Relaxed structures: ZrVS4

In ZrVS4, one S atom in 16 (site 3 of 4) was replaced by P, Br or Bi. All runs used one cell of 24 atoms, in which the atoms and the lattice relaxed.

ZrVS4 (Pc), spin-polarized, relaxed in PBEsol:
{"group": "Pc", "cell": {"a": 5.933, "b": 6.019, "c": 6.21, "beta": 99.55}, "sites": [["S", "2a", 0.0542, 0.398, 0.3359], ["S", "2a", 0.4443, 0.0096, 0.9929], ["S", "2a", 0.5837, 0.4826, 0.0207], ["S", "2a", 0.9129, 0.0747, 0.6418], ["V", "2a", 0.7133, 0.1846, 0.2961], ["Zr", "2a", 0.2914, 0.3151, 0.7126]]}

P substituting for S (site 3 of 4) in ZrVS4 (Pc), 1 in 16, spin-polarized, relaxed in PBEsol:
24
Lattice="4.9373 0.0133 6.1455 -5.9313 6.0165 0.0034 -5.8687 -5.9519 -0.0736" pbc="T T T"
S -8.512 0.129 -0.043
S -2.568 0.084 0.01
S -6.389 -2.322 0.975
S -6.405 3.671 1.027
V -4.391 -1.084 1.181
V -4.431 4.939 1.243
Zr -7.934 1.939 1.735
Zr -2.013 1.884 1.788
S -5.725 0.504 2.121
S 0.235 0.523 2.16
P -4.056 -2.801 2.902
S -8.988 -0.022 3.046
S -3.928 3.152 2.96
S -3.135 -0.093 3.069
S -0.972 -3.597 4.046
S -0.958 2.391 4.083
V -4.878 1.178 4.24
V 1.141 1.212 4.309
Zr -2.482 -1.876 4.813
Zr -2.485 4.11 4.851
S -6.19 -0.406 5.181
S -0.282 -0.396 5.175
S 1.477 -3.087 6.025
S 1.453 2.872 6.084

Br substituting for S (site 3 of 4) in ZrVS4 (Pc), 1 in 16, spin-polarized, relaxed in PBEsol:
24
Lattice="4.9137 -0.019 6.1451 -5.9357 6.0455 -0.0017 -5.9888 -6.0998 0.0783" pbc="T T T"
S -8.641 0.024 0.111
S -2.647 0.034 0.061
S -6.424 3.623 1.002
S -6.48 -2.446 1.076
V -4.473 -1.094 1.193
V -4.429 4.921 1.237
Zr -7.876 1.842 1.772
Zr -2.032 1.879 1.797
S -5.814 0.421 2.245
S 0.105 0.382 2.262
Br -4.067 -2.988 2.988
S -3.958 3.113 2.955
S -9.146 -0.098 3.182
S -3.175 -0.081 3.173
S -1.047 -3.651 4.118
S -1.014 2.374 4.106
V 0.921 1.007 4.373
V -4.996 1.062 4.375
Zr -2.542 4.14 4.831
Zr -2.56 -1.925 4.974
S -0.429 -0.487 5.321
S -6.352 -0.495 5.355
S 1.502 2.886 6.02
S 1.497 -3.177 6.053

Bi substituting for S (site 3 of 4) in ZrVS4 (Pc), 1 in 16, spin-polarized, relaxed in PBEsol:
24
Lattice="5.2147 0.1191 5.8252 -6.0234 6.0647 -0.0893 -6.2367 -6.2739 -0.1509" pbc="T T T"
S -3.427 -3.207 0.028
V -3.971 -0.981 0.615
S -6.665 3.977 1.01
V -4.485 4.944 0.967
Zr -7.597 1.692 1.275
S -5.449 0.542 1.534
S -7.441 -2.312 1.661
S 0.213 0.869 1.813
Zr -2.318 1.615 1.9
Bi -5.044 -2.759 2.518
S -9.437 -0.071 2.538
S -4.109 3.229 2.829
S -3.063 -0.527 2.916
V -4.981 1.134 3.763
S -1.182 -3.931 3.894
V 1.05 1.129 4.132
S -6.177 -0.902 4.334
S -1.26 1.964 4.407
Zr -2.321 4.28 4.368
S -0.079 -0.841 4.615
Zr -2.308 -1.977 4.964
S 2.899 0.397 5.534
S -3.725 0.105 5.596
S 1.76 3.009 5.696
